Crystal record: Hf2ZrNbO8 (P2)

This crystal was derived from Hf2ZrTiO8 (P2; itself made from TiO2 by substitution) by replacing Ti by Nb.

Method
r2SCAN: meta-GGA DFT (VASP), gave the structure
PBE: plane-wave DFT (VASP), relaxed for itself
MACE-MPA-0: machine-learned potential, relaxed for itself

Computing times, on virtual CPUs of a shared server
Method | k-points | One run
r2SCAN (VASP) | 7×6×6 | not given
r2SCAN (GPAW) | 7×6×6 | 13 min on 8 CPUs
PBE (VASP) | 7×6×6 | not given
SCAN (VASP) | 7×6×6 | not given
MACE-MPA-0 | n/a | under 1 s on 1 CPU
One run is the wall time to compute the 12-atom cell from scratch, at fixed geometry with those k-points, plus any analysis of its bands, orbitals and charges, which differs between methods.

Structure
The crystal is monoclinic (P2). Its primitive cell in extended XYZ format, in Å:
12
Lattice="-2.6588 0 -4.9903 0 5.6472 0 5.9006 0 0.0426" pbc="T T T"
O 4.772 1.399 -0.948
O 1.874 0.014 -0.999
O -1.53 1.399 -4
O 1.368 0.014 -3.949
O 3.472 4.245 -3.475
O 0.556 2.811 -3.513
O -0.23 4.245 -1.473
O 2.686 2.811 -1.434
Nb 2.95 1.415 0.021
Zr -1.329 2.824 -2.495
Hf 0 5.638 0
Hf 1.621 4.245 -2.474

Properties
Method | Formation energy (eV/atom) | Volume per atom (Å³) | Bulk modulus (GPa)
r2SCAN | −3.521 | 13.80 | n/a
PBE | −3.230 | 14.06 | n/a
MACE-MPA-0 | −3.368 | 14.17 | 146

It has no band gap in r2SCAN, and the states at the Fermi level are mainly Nb d.

Stability
At 0 K, MACE-MPA-0 finds no imaginary vibration at the zone centre.